Relaxed structures: LiFeAs

In LiFeAs, one Li atom in 8 was replaced by Ni or In. All runs used one cell of 24 atoms, in which the atoms and the lattice relaxed.

Ni substituting for Li in LiFeAs (P4/nmm), 1 in 8, spin-polarized, relaxed in PBEsol (VASP):
{"group": "I4mm", "cell": {"a": 7.37, "c": 12.033}, "sites": [["As", "2a", 0, 0, 0.1379], ["As", "2a", 0, 0, 0.6171], ["As", "4b", 0, 0.5, 0.1357], ["As", "8c", 0.2467, 0.2467, 0.3681], ["Fe", "8d", 0, 0.24, 0.7474], ["Fe", "8d", 0, 0.2505, 0.2527], ["Li", "2a", 0, 0, 0.9208], ["Li", "4b", 0, 0.5, 0.4183], ["Li", "8c", 0.2485, 0.2485, 0.0821], ["Ni", "2a", 0, 0, 0.4152]]}

In substituting for Li in LiFeAs (P4/nmm), 1 in 8, spin-polarized, relaxed in PBEsol (VASP):
{"group": "I4mm", "cell": {"a": 7.604, "c": 11.959}, "sites": [["As", "2a", 0, 0, 0.1427], ["As", "2a", 0, 0, 0.6371], ["As", "4b", 0, 0.5, 0.1391], ["As", "8c", 0.2401, 0.2401, 0.8598], ["Fe", "8d", 0, 0.2496, 0.7443], ["Fe", "8d", 0, 0.2509, 0.2549], ["In", "2a", 0, 0, 0.4152], ["Li", "2a", 0, 0, 0.9173], ["Li", "4b", 0, 0.5, 0.416], ["Li", "8c", 0.242, 0.242, 0.0854]]}
